Computed properties of Mn3Pd4 (C2/m)

This crystal was built from Fe3Pd4 (C2/m) by replacing Fe by Mn.

The DFT code relaxed the cell in r2SCAN, with the DFT code's soft PAW datasets, plane waves to 500 eV, Gaussian smearing of 0.1 eV. A copy was also relaxed with the hybrid HSE06 and PBEsol.

Computing times, on virtual CPUs of a shared AMD EPYC server
Method | k-points | One run
r2SCAN | 10×10×6 | 2.1 min on 2 CPUs
PBEsol | 10×10×6 | 2.5 min on 1 CPU
r2SCAN (second run) | 10×10×6 | 78 s on 2 CPUs
HSE06 | 8×8×5 | 72 s on 12 CPUs
PBEsol+DMFT (w2dynamics) | 10×10×6 | not given
One run is the wall time to compute the 7-atom cell from scratch, at fixed geometry with those k-points, plus any analysis of its bands, orbitals and charges, which differs between methods. DMFT's k-points and times are for primitive cells, which can have fewer atoms, and one run covers its bands and all the iterations of its loop.

The formation energy's elemental references include antiferromagnetic fcc Mn. HSE06 tends to make a metal's bands too wide and its moments too large, so a GGA is often nearer to measurement. The density of states is a broadened average over interpolated bands, and can be 20% or more from the value at the Fermi level itself. Bulk Mn3Pd4 was computed with parallel spins. At its relaxed geometry under PBEsol, the lower of two antiparallel starts ends about 270 meV per magnetic atom lower, so the moment, gap and stability given are not the ground state's.

The crystal is monoclinic, C2/m (No. 12), with a = 9.046 Å, b = 4.004 Å, c = 5.931 Å, β = 97.1°. Its sites are Mn 2a (0, 0, 0), 4i (0.714, 0, 0.169); Pd 4i (0.136, 0, 0.417), 4i (0.419, 0, 0.260).

At 0 K, PBEsol finds no imaginary vibration at the zone centre.

Formation energy (eV/atom): r2SCAN gives −0.356, HSE06 gives −0.516, PBEsol gives −0.010
Spin moment per atom (μB): r2SCAN gives 1.96, HSE06 gives 2.03, PBEsol gives 1.86
Volume per atom (Å³): r2SCAN gives 15.23, HSE06 gives 15.72, PBEsol gives 14.50
Bulk modulus (GPa): r2SCAN gives 134, PBEsol gives 148
Density of states at E_F (states/eV per atom): r2SCAN gives 0.36, HSE06 gives 0.28, PBEsol gives 0.61
Shear modulus (GPa): r2SCAN gives 45, PBEsol gives 54

It has no band gap in r2SCAN. It has none in HSE06 either. The hybrid HSE12s in a DFT program has no result, as it relaxes the crystal to another structure. Dynamical mean-field theory (PBEsol+DMFT in w2dynamics; U = 6 eV and J = 0.76 eV on Mn d; U = 5.1 eV and J = 0.7 eV on Pd d) describes the paramagnet at 600 K. Such results depend on U and J. The paramagnet is a bad metal with frozen moments, and no quasiparticles at the Fermi level. It has unscreened d moments of up to 4.0 μB.